Relaxed structures: BiSbTe3

In BiSbTe3, every Te atom was replaced by S or Se. Each began in the structure of BiSbTe3, and the atoms and the lattice relaxed within its symmetry.

BiSbTe3 (Cm), relaxed in r2SCAN+D3(BJ) (VASP):
{"group": "Cm", "cell": {"a": 20.948, "b": 4.335, "c": 14.444, "beta": 129.19}, "sites": [["Bi", "2a", 0.029, 0.5, 0.8659], ["Bi", "2a", 0.1978, 0, 0.2032], ["Bi", "2a", 0.3029, 0.5, 0.7985], ["Sb", "2a", 0.1349, 0, 0.4635], ["Sb", "2a", 0.3641, 0.5, 0.5343], ["Sb", "2a", 0.4708, 0, 0.1348], ["Te", "2a", 0.045, 0, 0.7316], ["Te", "2a", 0.1164, 0.5, 0.5882], ["Te", "2a", 0.1659, 0.5, 0.3357], ["Te", "2a", 0.2158, 0.5, 0.072], ["Te", "2a", 0.2885, 0, 0.9346], ["Te", "2a", 0.3321, 0, 0.6626], ["Te", "2a", 0.3834, 0, 0.4106], ["Te", "2a", 0.454, 0.5, 0.2622], ["Te", "2a", 0.4993, 0.5, 0.0024]]}

BiSbS3 (Cm), relaxed in r2SCAN+D3(BJ) (VASP):
{"group": "Cm", "cell": {"a": 18.797, "b": 3.946, "c": 13.058, "beta": 128.64}, "sites": [["Bi", "2a", 0.031, 0.5, 0.8654], ["Bi", "2a", 0.1989, 0, 0.2036], ["Bi", "2a", 0.3011, 0.5, 0.7991], ["S", "2a", 0.0399, 0, 0.7272], ["S", "2a", 0.1172, 0.5, 0.581], ["S", "2a", 0.1646, 0.5, 0.3323], ["S", "2a", 0.2127, 0.5, 0.0732], ["S", "2a", 0.2942, 0, 0.9398], ["S", "2a", 0.3339, 0, 0.6698], ["S", "2a", 0.3823, 0, 0.4171], ["S", "2a", 0.4575, 0.5, 0.2612], ["S", "2a", 0.4986, 0.5, 0.9988], ["Sb", "2a", 0.1328, 0, 0.4615], ["Sb", "2a", 0.3674, 0.5, 0.5362], ["Sb", "2a", 0.4678, 0, 0.1338]]}

BiSbS3 (Cm), relaxed in PBE+D3(BJ) (VASP):
{"group": "Cm", "cell": {"a": 18.386, "b": 3.944, "c": 12.899, "beta": 127.88}, "sites": [["Bi", "2a", 0.2008, 0, 0.2002], ["Bi", "2a", 0.2992, 0.5, 0.7971], ["Bi", "2a", 0.4674, 0, 0.1354], ["S", "2a", 0.0013, 0, 0.9999], ["S", "2a", 0.046, 0, 0.7377], ["S", "2a", 0.1147, 0.5, 0.5852], ["S", "2a", 0.1668, 0.5, 0.3329], ["S", "2a", 0.2102, 0.5, 0.0605], ["S", "2a", 0.2833, 0, 0.9279], ["S", "2a", 0.335, 0, 0.6664], ["S", "2a", 0.3859, 0, 0.4164], ["S", "2a", 0.456, 0.5, 0.2731], ["Sb", "2a", 0.0328, 0.5, 0.8651], ["Sb", "2a", 0.1326, 0, 0.465], ["Sb", "2a", 0.3681, 0.5, 0.5372]]}

BiSbSe3 (Cm), relaxed in r2SCAN+D3(BJ) (VASP):
{"group": "Cm", "cell": {"a": 19.593, "b": 4.081, "c": 13.546, "beta": 128.95}, "sites": [["Bi", "2a", 0.1984, 0, 0.2009], ["Bi", "2a", 0.3012, 0.5, 0.7968], ["Bi", "2a", 0.4696, 0, 0.1346], ["Sb", "2a", 0.0311, 0.5, 0.8655], ["Sb", "2a", 0.134, 0, 0.465], ["Sb", "2a", 0.3664, 0.5, 0.5371], ["Se", "2a", 0.0009, 0, 0.9992], ["Se", "2a", 0.0451, 0, 0.7381], ["Se", "2a", 0.1165, 0.5, 0.5868], ["Se", "2a", 0.1672, 0.5, 0.3345], ["Se", "2a", 0.2095, 0.5, 0.0628], ["Se", "2a", 0.285, 0, 0.9277], ["Se", "2a", 0.3345, 0, 0.6657], ["Se", "2a", 0.3838, 0, 0.4146], ["Se", "2a", 0.4567, 0.5, 0.2707]]}

BiSbSe3 (Cm), relaxed in PBE+D3(BJ) (VASP):
{"group": "Cm", "cell": {"a": 19.033, "b": 4.082, "c": 13.347, "beta": 127.9}, "sites": [["Bi", "2a", 0.2006, 0, 0.2004], ["Bi", "2a", 0.299, 0.5, 0.7974], ["Bi", "2a", 0.4675, 0, 0.1353], ["Sb", "2a", 0.0327, 0.5, 0.8644], ["Sb", "2a", 0.1327, 0, 0.4663], ["Sb", "2a", 0.3682, 0.5, 0.5361], ["Se", "2a", 0.0008, 0, 0.9981], ["Se", "2a", 0.0502, 0, 0.7365], ["Se", "2a", 0.1119, 0.5, 0.5892], ["Se", "2a", 0.1677, 0.5, 0.3366], ["Se", "2a", 0.2151, 0.5, 0.0627], ["Se", "2a", 0.2799, 0, 0.9291], ["Se", "2a", 0.3344, 0, 0.6647], ["Se", "2a", 0.3882, 0, 0.4121], ["Se", "2a", 0.4512, 0.5, 0.2713]]}
